PtPS (P213)

The starting structure is a calculated one from the Alexandria database (agm002178956).

Our DFT code relaxed the cell in r2SCAN, with our DFT code's soft PAW datasets, plane waves to 500 eV, Gaussian smearing of 0.1 eV. A copy was also relaxed with PBEsol (our DFT code), the machine-learned potential PET-OMat-S and r2SCAN+D3(BJ) (our DFT code).

Computing times, on virtual CPUs of a shared AMD EPYC server
Method | k-points | One run
r2SCAN (our DFT code) | 5×5×5 | 26 s on 1 CPU
r2SCAN (GPAW) | 5×5×5 | not given
PBEsol (our DFT code) | 5×5×5 | 18 s on 1 CPU
r2SCAN+D3(BJ) (our DFT code) | 5×5×5 | 26 s on 1 CPU
TM (VASP) | 5×5×5 | not given
HSE06 (VASP) | 3×3×3 | not given
sX-LDA (VASP) | 3×3×3 | not given
PET-OMat-S | n/a | under 1 s on 1 CPU
One run is the wall time to compute the 12-atom cell from scratch, at fixed geometry with those k-points, plus any analysis of its bands, orbitals and charges, which differs between methods.

The formation energy's elemental references include orthorhombic P and the S8 molecule. The density of states is a broadened average over interpolated bands, and can be 20% or more from the value at the Fermi level itself.

Cubic, P213 (No. 198), with a = 5.843 Å
P 4a (0.108, 0.892, 0.392)
S 4a (0.397, 0.397, 0.397)
Pt 4a (0.014, 0.014, 0.014)

Formation energy (eV/atom): r2SCAN gives −0.529, PBEsol gives −0.532, PET-OMat-S gives −0.448, r2SCAN+D3(BJ) gives −0.575
Volume per atom (Å³): r2SCAN gives 16.62, PBEsol gives 16.20, PET-OMat-S gives 16.76, r2SCAN+D3(BJ) gives 16.37
Bulk modulus (GPa): PBEsol gives 152, PET-OMat-S gives 120
Density of states within 0.4 eV of E_F (states/eV per atom): r2SCAN gives 0.47, PBEsol gives 0.49, r2SCAN+D3(BJ) gives 0.47
Shear modulus (GPa): PBEsol gives 46, PET-OMat-S gives 36
Debye temperature from elasticity (K): PBEsol gives 301, PET-OMat-S gives 269
Highest phonon at Γ (cm⁻¹): PBEsol gives 399, PET-OMat-S gives 382

It has no band gap in r2SCAN.

At 0 K, PBEsol finds no imaginary vibration at the zone centre.